Relaxed structures from a DFT study of B on O's site in LiNbO3 (R3c)

They can include metastable forms and reference structures, such as a clean host or a free molecule. Learned potentials proposed many of the starting structures, and made any amorphous part.

A periodic cell (BLi38Nb38O113, charge +1), relaxed in r2SCAN:
190
Lattice="7.7065 10.3818 4.6279 12.8441 -1.4831 -4.6279 -5.1376 11.8649 -4.6279" pbc="T T T"
Li 7.699 10.386 -9.16
O 8.385 8.903 -7.629
O 6.123 10.588 -7.559
O 8.599 11.731 -7.606
Li 7.708 13.419 -7.104
Li 5.182 8.909 -6.991
Li 10.272 8.923 -6.94
Nb 10.262 5.937 -6.244
Nb 2.567 10.372 -6.231
Nb 10.25 14.824 -6.246
Nb 7.743 10.41 -6.149
O 12.165 3.029 -5.364
O 9.277 4.571 -5.363
O 6.792 5.755 -5.366
O 11.947 5.762 -5.368
O 6.635 8.934 -5.414
O 1.563 9.012 -5.364
O -0.903 10.206 -5.356
O 9.511 10.195 -5.425
O 1.875 11.914 -5.363
O 12.153 11.916 -5.368
O 4.13 13.472 -5.392
O 9.231 13.459 -5.36
O 6.797 14.645 -5.432
O 9.574 16.374 -5.366
O 11.837 17.923 -5.364
O 4.404 7.432 -5.342
O 9.587 7.472 -5.35
O 11.9 9 -5.344
O 4.227 10.211 -5.342
O 11.917 14.647 -5.347
Li 10.282 2.972 -4.661
Li 10.261 11.865 -4.677
Li 7.697 16.411 -4.661
Li 2.522 7.408 -4.611
Li 7.717 7.427 -4.635
Li 12.859 7.415 -4.619
Li -0.019 11.871 -4.617
Li 4.975 11.874 -4.63
Li 12.829 16.312 -4.642
Nb 5.146 8.765 -4.062
B 7.256 11.09 -4.071
Nb 7.668 4.476 -3.96
Nb 7.6 13.559 -4.032
Nb 10.264 -0.009 -3.907
Nb 12.846 4.484 -3.946
Nb -0.008 8.906 -3.92
Nb 10.258 8.906 -3.946
Nb 12.796 13.305 -3.948
Nb -2.597 13.359 -3.894
Nb 2.552 13.351 -3.929
Nb 10.263 17.805 -3.928
Nb 15.416 17.801 -3.901
O 6.155 10.529 -3.299
O 8.284 11.753 -3.277
O 8.57 -0.181 -3.054
O 10.952 1.56 -3.065
O 3.559 3.086 -3.052
O 8.675 3.079 -3.068
O 13.844 3.113 -3.07
O 6.024 4.273 -3.053
O 11.17 4.285 -3.057
O 3.251 5.981 -3.051
O 1.009 7.553 -3.057
O 11.288 7.567 -3.056
O 0.69 10.449 -3.051
O 16.094 10.455 -3.058
O 3.612 11.968 -3.1
O 11.065 13.121 -3.099
O 5.98 13.246 -3.091
O 16.298 13.164 -3.062
O 6.152 16.42 -3.081
O 16.412 16.401 -3.056
O 5.808 1.535 -3.048
O 8.383 5.982 -3.049
O 13.528 6.014 -3.049
O 6.13 7.535 -3.025
O -1.682 8.727 -3.042
O 3.512 8.748 -3.027
O 8.61 8.698 -3.035
O 13.763 8.738 -3.044
O 10.908 10.465 -3.043
O -1.568 12 -3.043
O 13.793 11.986 -3.037
O 0.899 13.171 -3.044
O -1.878 14.912 -3.04
O 3.241 14.876 -3.045
O 8.446 14.892 -3.01
O 13.489 14.859 -3.045
O 0.988 16.428 -3.042
O 11.247 16.429 -3.048
O 3.467 17.604 -3.039
O 8.589 17.621 -3.048
O 13.712 17.594 -3.05
O 10.964 19.332 -3.041
Li 7.669 1.462 -2.316
Li 0.023 5.945 -2.308
Li 5.127 5.919 -2.28
Li 15.41 5.949 -2.311
Li 10.293 5.96 -2.32
Li 2.606 10.383 -2.346
Li 12.84 10.368 -2.314
Li -0.012 14.828 -2.312
Li 10.27 14.817 -2.287
Li 15.411 14.812 -2.338
Li 5.109 14.88 -2.298
Li 7.693 19.273 -2.29
Li 7.775 10.24 -2.046
Nb 10.164 2.986 -1.701
Nb 12.832 16.257 -1.669
Nb -0.01 2.964 -1.6
Nb 5.117 2.959 -1.598
Nb 2.596 7.445 -1.625
Nb 7.708 7.387 -1.592
Nb 12.838 7.437 -1.618
Nb 17.985 7.41 -1.604
Nb 0.008 11.84 -1.613
Nb 5.147 11.911 -1.628
Nb 10.321 11.855 -1.597
Nb 15.413 11.861 -1.611
Nb 2.547 16.31 -1.596
Nb 7.699 16.324 -1.601
Nb 5.123 20.776 -1.59
O 4.188 10.508 -0.794
O 9.265 10.51 -0.751
O 9.556 13.392 -0.78
O 11.835 14.927 -0.757
O 1.866 0.058 -0.702
O 4.133 1.608 -0.729
O 1.666 2.787 -0.722
O 6.812 2.777 -0.736
O 4.453 4.511 -0.729
O 9.59 4.503 -0.74
O 6.723 6.035 -0.718
O 1.576 6.086 -0.746
O 11.84 6.079 -0.744
O 4.258 7.233 -0.729
O 9.389 7.231 -0.724
O 14.512 7.247 -0.729
O 7.029 8.945 -0.726
O 1.899 8.976 -0.735
O 12.151 8.991 -0.748
O 17.311 8.959 -0.714
O 14.398 10.515 -0.729
O 19.555 10.502 -0.713
O 1.697 11.708 -0.745
O 6.812 11.678 -0.744
O 11.928 11.721 -0.705
O 17.075 11.695 -0.733
O 4.457 13.391 -0.733
O 14.718 13.413 -0.749
O 1.546 14.948 -0.714
O 6.701 14.949 -0.744
O 4.239 16.117 -0.736
O 9.372 16.136 -0.718
O 1.868 17.841 -0.738
O 7.008 17.859 -0.727
O 4.125 19.402 -0.734
O 1.663 20.59 -0.704
Li 7.697 4.438 0.03
Li 2.559 4.466 -0.003
Li 5.148 8.899 -0.009
Li 10.267 8.906 0.006
Li 15.415 8.905 0.001
Li 2.559 13.358 0.016
Li 7.699 13.353 -0.004
Li 12.851 13.356 0.036
Li 5.119 17.798 0.003
Nb 5.128 5.933 0.721
Nb 10.275 5.942 0.716
Nb 2.576 10.388 0.685
Nb 7.702 10.392 0.734
Nb 12.849 10.353 0.731
Nb 5.145 14.848 0.718
Nb 10.263 14.831 0.702
O 3.461 5.768 1.602
O 5.829 7.475 1.59
O 10.954 7.469 1.595
O 3.575 9.038 1.569
O 8.698 9.019 1.583
O 13.82 8.992 1.587
O 6.025 10.215 1.591
O 11.157 10.204 1.586
O 8.401 11.925 1.588
O 6.126 13.464 1.577
O 8.593 14.643 1.573
O 5.84 16.37 1.587
Li 7.71 7.406 2.333
Li 5.127 11.872 2.328
Li 10.278 11.871 2.339

A periodic cell (BLi38Nb38O113, charge +3), relaxed in r2SCAN:
190
Lattice="7.7065 10.3818 4.6279 12.8441 -1.4831 -4.6279 -5.1376 11.8649 -4.6279" pbc="T T T"
O 8.438 9.008 -7.754
O 6.158 10.599 -7.535
O 8.678 11.944 -7.48
Li 10.344 8.893 -6.957
Li 5.08 8.923 -6.91
Nb 10.348 14.984 -6.389
Nb 7.751 10.136 -6.329
Nb 10.275 5.945 -6.25
Nb 2.551 10.378 -6.233
B 8.502 12.37 -6.187
O 9.263 13.305 -5.547
O 9.286 4.568 -5.36
O 11.953 5.747 -5.365
O 6.817 5.761 -5.37
O 9.581 7.469 -5.367
O 1.565 9.018 -5.355
O 11.848 9.016 -5.366
O -0.891 10.212 -5.354
O 4.24 10.196 -5.365
O 9.408 10.188 -5.375
O 1.897 11.936 -5.357
O 12.17 11.925 -5.357
O 4.157 13.463 -5.354
O 11.888 14.631 -5.365
O 11.84 17.914 -5.375
O 12.201 2.956 -5.296
O 4.458 7.489 -5.35
O 6.724 9.004 -5.294
O 6.829 14.596 -5.333
O 9.568 16.339 -5.347
Li 10.286 2.953 -4.635
Li 2.557 7.413 -4.623
Li 7.702 7.378 -4.573
Li 12.85 7.438 -4.62
Li 0.064 11.828 -4.636
Li 7.694 16.326 -4.624
Li 12.809 16.303 -4.616
Li 4.928 11.838 -4.511
Li 10.365 11.784 -4.518
Nb -2.348 13.392 -4.058
Nb 15.378 17.725 -3.993
Nb 10.245 0.008 -3.92
Nb 7.759 4.446 -3.949
Nb 12.838 4.516 -3.927
Nb 0.005 8.908 -3.912
Nb 5.096 8.892 -3.893
Nb 10.292 8.887 -3.922
Nb 2.548 13.359 -3.927
Nb 7.712 13.387 -3.897
Nb 12.836 13.351 -3.915
Nb 10.272 17.81 -3.914
Li 12.794 1.607 -3.637
O 5.826 1.558 -3.057
O 10.949 1.57 -3.086
O 13.86 3.11 -3.099
O 6.026 4.295 -3.063
O 3.242 6.007 -3.052
O 10.96 10.434 -3.055
O 5.807 10.466 -3.079
O 3.55 12.002 -3.051
O 8.693 11.969 -3.101
O 6.033 13.119 -3.123
O 11.148 13.162 -3.066
O 16.311 13.17 -3.059
O -1.83 14.916 -3.091
O 8.449 14.872 -3.061
O 13.512 14.915 -3.067
O 6.154 16.42 -3.057
O 16.406 16.448 -3.052
O 11.284 16.455 -3.055
O 8.595 -0.17 -3.033
O 3.552 3.1 -3.04
O 8.698 3.094 -3.034
O 11.187 4.275 -3.03
O 8.382 5.994 -3.05
O 13.55 6.016 -3.036
O 0.989 7.548 -3.041
O 6.111 7.55 -3.021
O 11.274 7.526 -3.047
O -1.68 8.714 -3.044
O 3.428 8.744 -3.032
O 8.596 8.713 -3.044
O 13.73 8.736 -3.034
O 0.676 10.459 -3.048
O 16.094 10.452 -3.046
O -1.586 12.001 -3.042
O 13.833 12.001 -3.039
O 0.882 13.18 -3.05
O 3.251 14.906 -3.041
O 0.98 16.448 -3.039
O 3.462 17.62 -3.05
O 8.599 17.613 -3.043
O 13.759 17.671 -3.029
O 10.955 19.35 -3.043
Li 7.712 1.484 -2.3
Li 0.014 5.948 -2.317
Li 10.278 5.921 -2.288
Li 5.122 5.973 -2.341
Li 15.416 6.02 -2.31
Li 2.552 10.401 -2.295
Li 7.699 10.394 -2.338
Li 12.837 10.392 -2.299
Li 0.017 14.834 -2.278
Li 5.151 14.82 -2.328
Li 10.309 14.84 -2.301
Li 15.397 14.824 -2.318
Li 7.701 19.29 -2.312
Nb 5.208 3.067 -1.688
Nb 10.307 2.948 -1.604
Nb 2.56 7.43 -1.595
Nb 7.735 7.449 -1.626
Nb 12.841 7.433 -1.59
Nb 17.975 7.414 -1.61
Nb 5.132 11.85 -1.596
Nb 0.007 11.868 -1.597
Nb 10.264 11.866 -1.606
Nb 15.41 11.864 -1.609
Nb 2.591 16.292 -1.63
Nb 7.7 16.338 -1.597
Nb 12.85 16.327 -1.604
Nb 5.146 20.784 -1.599
O 4.193 1.606 -0.764
O 9.269 10.498 -0.753
O 4.465 13.423 -0.768
O 6.717 14.947 -0.754
O 1.883 0.08 -0.693
O 1.631 2.774 -0.692
O 6.822 2.807 -0.738
O 4.446 4.515 -0.739
O 9.631 4.494 -0.729
O 6.721 6.049 -0.735
O 1.56 6.064 -0.748
O 11.855 6.063 -0.724
O 4.24 7.245 -0.728
O 9.379 7.234 -0.723
O 14.527 7.234 -0.731
O 1.88 8.971 -0.719
O 7.013 8.958 -0.728
O 12.156 8.967 -0.718
O 17.333 8.958 -0.693
O 4.143 10.502 -0.73
O 14.419 10.509 -0.729
O 19.613 10.538 -0.657
O 1.684 11.698 -0.73
O 6.817 11.695 -0.748
O 11.938 11.687 -0.734
O 17.097 11.674 -0.736
O 9.588 13.409 -0.742
O 14.736 13.414 -0.737
O 1.561 14.979 -0.738
O 11.851 14.962 -0.735
O 9.383 16.14 -0.742
O 4.245 16.154 -0.725
O 1.876 17.868 -0.728
O 7.017 17.86 -0.72
O 4.148 19.418 -0.738
O 1.679 20.595 -0.74
Li 2.538 4.476 -0.096
Li 7.758 4.454 -0.006
Li 5.121 8.914 0.008
Li 10.274 8.908 0.017
Li 15.403 8.899 0.008
Li 12.843 13.348 -0.038
Li 2.576 13.362 0.001
Li 7.71 13.352 -0.047
Li 5.15 17.818 0.003
Nb 5.233 5.955 0.646
Nb 10.291 5.931 0.715
Nb 2.553 10.395 0.717
Nb 7.698 10.373 0.692
Nb 12.845 10.394 0.713
Nb 5.134 14.837 0.693
Nb 10.283 14.848 0.694
O 3.473 5.8 1.582
O 5.832 7.484 1.579
O 10.955 7.473 1.597
O 3.577 9.047 1.59
O 8.704 9.04 1.587
O 13.838 9.028 1.589
O 6.037 10.22 1.597
O 11.169 10.215 1.596
O 8.407 11.925 1.556
O 6.118 13.45 1.572
O 8.594 14.67 1.574
O 5.825 16.362 1.587
Li 10.278 11.87 2.243
Li 7.732 7.435 2.296
Li 5.111 11.867 2.315
Nb 7.701 13.341 2.923
Li 7.713 10.35 4.465

A periodic cell (BLi38Nb38O113, charge -2, atomic moments summing to 0.8 μB), relaxed in r2SCAN:
190
Lattice="7.7065 10.3818 4.6279 12.8441 -1.4831 -4.6279 -5.1376 11.8649 -4.6279" pbc="T T T"
O 8.658 11.611 -7.759
O 6.11 10.439 -7.732
O 8.398 8.936 -7.648
Li 8.1 13.331 -7.253
Li 5.153 8.877 -6.902
Li 10.258 8.915 -6.925
Nb 10.27 5.955 -6.251
Nb 2.518 10.397 -6.257
Nb 7.668 10.507 -6.247
Nb 10.341 14.859 -6.249
B 6.54 12.461 -6.058
O 12.167 3 -5.362
O 9.286 4.571 -5.361
O 4.459 7.458 -5.379
O 9.576 7.467 -5.364
O 1.58 9.014 -5.373
O 11.849 9.003 -5.378
O -0.89 10.209 -5.373
O 1.847 11.928 -5.367
O 12.191 11.902 -5.371
O 9.344 13.534 -5.374
O 12.019 14.656 -5.383
O 9.65 16.408 -5.388
O 11.892 17.919 -5.369
O 6.821 5.742 -5.347
O 11.94 5.741 -5.343
O 6.666 9.073 -5.347
O 4.176 10.202 -5.345
O 9.401 10.244 -5.298
O 4.022 13.47 -5.34
O 6.914 15 -5.205
Li 10.286 3.052 -4.654
Li 7.684 7.445 -4.66
Li 2.59 7.422 -4.635
Li 12.834 7.432 -4.617
Li 0.02 11.815 -4.608
Li -5.077 11.867 -4.608
Li 10.267 11.894 -4.63
Li 12.873 16.305 -4.59
Li 7.841 16.455 -4.577
Li 4.935 11.844 -4.491
Nb 7.533 13.235 -4.29
Nb 10.196 -0.191 -4.053
Nb 12.872 4.455 -3.954
Nb -0.02 8.804 -3.981
Nb 5.166 8.901 -3.956
Nb 10.252 8.966 -3.969
Nb -2.488 13.324 -3.967
Nb 7.769 4.405 -3.893
Nb 12.865 13.321 -3.94
Nb 2.554 13.36 -3.913
Nb 10.294 17.817 -3.93
Nb 15.438 17.812 -3.902
O 8.596 -0.157 -3.056
O 5.839 1.559 -3.06
O 3.564 3.083 -3.058
O 13.94 3.12 -3.106
O 13.525 5.982 -3.06
O 6.138 7.523 -3.066
O 11.281 7.548 -3.073
O 3.455 8.691 -3.067
O 8.592 8.714 -3.053
O 13.769 8.728 -3.061
O 0.663 10.413 -3.066
O -1.575 11.953 -3.054
O 8.723 11.997 -3.1
O 0.85 13.167 -3.063
O 11.194 13.178 -3.065
O -1.846 14.885 -3.074
O 13.541 14.876 -3.053
O 0.996 16.425 -3.055
O 11.276 16.438 -3.062
O 3.449 17.611 -3.062
O 8.619 17.636 -3.065
O 10.978 19.367 -3.077
O 8.787 3.065 -3.031
O 11.227 4.093 -3.048
O 6.063 4.264 -3.041
O 3.275 5.97 -3.04
O 8.425 5.964 -3.037
O 0.998 7.516 -3.038
O -1.69 8.708 -3.047
O 5.792 10.43 -3.03
O 11.007 10.432 -3.033
O 16.134 10.436 -3.018
O 3.501 11.972 -3.027
O 13.879 11.991 -3.037
O 5.972 13.14 -3.032
O 16.323 13.172 -3.018
O 3.254 14.886 -3.03
O 8.353 14.911 -3.019
O 16.406 16.412 -3.041
O 6.091 16.476 -2.962
O 13.747 17.609 -3.047
O 11.172 1.17 -2.662
Li 7.698 10.416 -2.373
Li 10.246 14.807 -2.397
Li 7.745 1.5 -2.281
Li 0.026 5.921 -2.32
Li 5.16 5.932 -2.343
Li 10.309 5.878 -2.309
Li 15.395 5.951 -2.303
Li 2.573 10.356 -2.338
Li 12.849 10.413 -2.305
Li 0.016 14.808 -2.299
Li 5.152 14.817 -2.295
Li 15.418 14.828 -2.288
Li 7.692 19.242 -2.321
Nb 12.815 7.442 -1.653
Nb 10.164 11.874 -1.712
Nb 7.777 16.164 -1.701
Nb 0.016 2.956 -1.626
Nb 5.148 2.968 -1.648
Nb 2.595 7.433 -1.63
Nb 7.721 7.423 -1.633
Nb 0.031 11.819 -1.641
Nb 5.167 11.931 -1.636
Nb 15.458 11.868 -1.594
Nb 2.582 16.322 -1.604
Nb 12.867 16.294 -1.61
Nb 5.157 20.74 -1.629
Nb 10.418 2.862 -1.492
O 1.905 0.055 -0.778
O 4.161 1.579 -0.77
O 4.449 4.514 -0.751
O 6.727 6.039 -0.76
O 1.58 6.051 -0.766
O 14.513 7.221 -0.768
O 17.272 8.919 -0.771
O 11.921 11.669 -0.757
O 1.681 2.792 -0.738
O 6.775 2.819 -0.708
O 9.636 4.457 -0.702
O 11.847 6.078 -0.738
O 4.268 7.247 -0.745
O 9.375 7.234 -0.743
O 1.89 8.947 -0.731
O 7.013 8.945 -0.739
O 12.163 8.963 -0.742
O 4.134 10.523 -0.743
O 9.263 10.487 -0.748
O 14.442 10.513 -0.747
O 19.561 10.511 -0.716
O 1.684 11.687 -0.723
O 6.815 11.686 -0.725
O 17.134 11.73 -0.654
O 4.431 13.42 -0.705
O 9.595 13.405 -0.734
O 14.75 13.395 -0.717
O 1.605 14.941 -0.737
O 6.708 14.937 -0.7
O 11.871 14.935 -0.733
O 4.249 16.144 -0.713
O 9.42 16.144 -0.713
O 1.887 17.858 -0.745
O 7.073 17.861 -0.744
O 4.148 19.391 -0.737
O 1.691 20.593 -0.737
Li 5.13 8.93 -0.065
Li 7.75 4.441 -0.016
Li 2.572 4.459 -0.014
Li 10.28 8.885 -0.007
Li 15.314 8.864 -0.015
Li 7.714 13.339 -0.013
Li 12.829 13.325 -0.043
Li 2.575 13.351 0.017
Li 5.19 17.783 -0.049
Nb 5.163 5.897 0.654
Nb 10.279 5.898 0.689
Nb 2.616 10.39 0.684
Nb 7.723 10.367 0.682
Nb 12.799 10.438 0.652
Nb 5.156 14.836 0.711
Nb 10.28 14.837 0.682
O 13.825 9.047 1.538
O 3.508 5.797 1.564
O 5.868 7.464 1.562
O 10.949 7.482 1.556
O 3.581 9.002 1.56
O 8.69 9.003 1.571
O 6.037 10.205 1.571
O 11.156 10.207 1.565
O 8.394 11.911 1.576
O 6.133 13.454 1.585
O 8.605 14.642 1.577
O 5.842 16.363 1.599
Li 5.179 11.851 2.238
Li 7.752 7.387 2.32
Li 10.278 11.852 2.292
Nb 5.198 8.808 2.937

A periodic cell (BLi38Nb38O113, atomic moments summing to 0.8 μB), relaxed in r2SCAN:
190
Lattice="7.7065 10.3818 4.6279 12.8441 -1.4831 -4.6279 -5.1376 11.8649 -4.6279" pbc="T T T"
Li 7.69 10.339 -9.149
O 8.396 8.9 -7.701
O 6.085 10.509 -7.579
O 8.561 11.64 -7.537
Li 5.133 8.796 -7.173
Li 7.731 13.398 -7.035
Li 10.242 8.917 -6.915
Nb 2.523 10.377 -6.266
Nb 10.283 5.925 -6.228
Nb 10.257 14.798 -6.24
Nb 7.58 10.193 -6.109
O 6.7 8.492 -5.705
O 12.173 3.017 -5.363
O 9.294 4.561 -5.353
O 6.796 5.68 -5.372
O 11.967 5.759 -5.363
O 4.408 7.43 -5.407
O 1.548 9.013 -5.379
O 11.891 9.007 -5.352
O -0.906 10.212 -5.354
O 4.195 10.195 -5.358
O 1.881 11.91 -5.351
O 12.152 11.905 -5.359
O 9.224 13.413 -5.371
O 4.094 13.506 -5.405
O 6.814 14.498 -5.374
O 11.93 14.629 -5.36
O 9.561 16.332 -5.356
O 11.833 17.905 -5.38
O 9.61 7.44 -5.329
O 9.392 10.137 -5.324
Li 4.775 11.935 -4.685
Li 12.848 16.302 -4.657
Li 10.298 2.964 -4.629
Li 7.77 7.257 -4.631
Li 12.868 7.414 -4.628
Li 2.588 7.454 -4.614
Li 10.244 11.815 -4.644
Li -0.031 11.876 -4.608
Li 7.68 16.303 -4.628
B 6.69 10.862 -4.27
Nb 5.324 8.843 -4.236
Nb 12.919 4.481 -3.977
Nb 10.264 -0.023 -3.911
Nb 7.697 4.419 -3.922
Nb -0.004 8.911 -3.911
Nb 10.28 8.93 -3.934
Nb 12.833 13.307 -3.934
Nb 2.531 13.387 -3.932
Nb 7.748 13.381 -3.878
Nb 10.25 17.776 -3.938
Nb 15.423 17.761 -3.931
Nb -2.658 13.31 -3.848
O 13.691 17.509 -3.176
O 8.573 -0.175 -3.054
O 8.721 3.065 -3.063
O 13.872 3.087 -3.076
O 11.226 4.249 -3.051
O 8.385 5.977 -3.06
O 13.557 6.005 -3.055
O 11.301 7.536 -3.057
O 1.02 7.557 -3.071
O 6.22 7.617 -3.089
O 3.584 8.668 -3.09
O 16.118 10.441 -3.057
O 0.706 10.457 -3.057
O 5.988 10.62 -3.142
O 3.601 12.016 -3.087
O 13.527 14.847 -3.052
O 3.269 14.893 -3.051
O 0.999 16.422 -3.058
O 6.152 16.43 -3.056
O 11.241 16.411 -3.059
O 3.472 17.601 -3.065
O 10.943 19.321 -3.065
O 5.822 1.526 -3.025
O 10.976 1.513 -3.049
O 3.566 3.073 -3.04
O 6.034 4.259 -3.041
O 3.292 5.956 -3.045
O -1.679 8.733 -3.036
O 8.644 8.737 -3
O 13.768 8.729 -3.047
O 10.991 10.446 -3.025
O -1.585 11.976 -3.03
O 8.722 11.985 -3.006
O 13.845 11.97 -3.047
O 0.878 13.185 -3.045
O 6.058 13.227 -3.013
O 11.168 13.168 -3.037
O 16.317 13.177 -3.028
O -1.908 14.858 -3.023
O 8.424 14.895 -3.015
O 16.415 16.4 -3.044
O 8.586 17.615 -3.037
Li 2.666 10.352 -2.404
Li 7.708 1.491 -2.306
Li 10.301 5.931 -2.347
Li 15.422 5.94 -2.315
Li 0.067 5.952 -2.296
Li 5.173 5.955 -2.316
Li 12.865 10.37 -2.299
Li -0.023 14.831 -2.308
Li 10.296 14.827 -2.277
Li 15.415 14.81 -2.301
Li 5.152 14.877 -2.3
Li 7.69 19.278 -2.305
Li 7.85 10.364 -2.12
Nb 10.287 2.979 -1.653
Nb 2.676 7.504 -1.703
Nb 12.85 16.266 -1.658
Nb 5.096 2.945 -1.59
Nb -0.008 2.95 -1.59
Nb 7.718 7.417 -1.61
Nb 12.824 7.418 -1.623
Nb 17.983 7.395 -1.617
Nb 0.019 11.847 -1.607
Nb 15.426 11.838 -1.604
Nb 5.13 11.947 -1.58
Nb 10.302 11.87 -1.595
Nb 2.576 16.295 -1.611
Nb 7.704 16.339 -1.579
Nb 5.124 20.766 -1.596
O 1.601 6.112 -0.768
O 1.926 8.995 -0.773
O 4.186 10.514 -0.784
O 11.846 14.931 -0.756
O 1.891 17.842 -0.784
O 1.862 0.045 -0.693
O 4.123 1.606 -0.704
O 1.657 2.759 -0.689
O 6.798 2.793 -0.725
O 4.447 4.503 -0.722
O 9.623 4.501 -0.746
O 11.861 6.043 -0.737
O 6.721 6.055 -0.747
O 4.286 7.23 -0.732
O 9.398 7.23 -0.738
O 14.514 7.216 -0.748
O 17.304 8.936 -0.717
O 7.046 8.972 -0.734
O 12.159 8.962 -0.732
O 9.298 10.514 -0.709
O 14.425 10.488 -0.725
O 19.562 10.48 -0.706
O 1.697 11.717 -0.732
O 6.812 11.698 -0.717
O 11.978 11.697 -0.717
O 17.1 11.677 -0.73
O 4.43 13.444 -0.71
O 9.599 13.405 -0.726
O 14.736 13.375 -0.721
O 1.574 14.942 -0.733
O 6.715 14.955 -0.726
O 4.253 16.139 -0.723
O 9.379 16.144 -0.708
O 7 17.868 -0.721
O 4.139 19.381 -0.746
O 1.663 20.577 -0.723
Li 2.558 4.462 -0.019
Li 7.715 4.459 -0.006
Li 5.157 8.902 -0.023
Li 10.274 8.896 0.011
Li 15.402 8.871 -0.015
Li 12.855 13.35 0.02
Li 2.562 13.361 0.039
Li 7.717 13.355 0.023
Li 5.131 17.799 0.018
Nb 5.133 5.921 0.708
Nb 10.285 5.937 0.703
Nb 2.577 10.381 0.681
Nb 7.704 10.387 0.732
Nb 12.832 10.386 0.709
Nb 10.28 14.83 0.711
Nb 5.151 14.854 0.735
O 3.474 5.737 1.611
O 5.833 7.464 1.579
O 10.956 7.475 1.587
O 3.582 9.022 1.551
O 8.695 9.014 1.59
O 13.817 9.001 1.57
O 6.029 10.208 1.59
O 11.16 10.206 1.595
O 8.401 11.922 1.597
O 6.132 13.465 1.59
O 8.616 14.639 1.598
O 5.866 16.378 1.589
Li 7.712 7.39 2.316
Li 5.138 11.86 2.332
Li 10.274 11.866 2.365
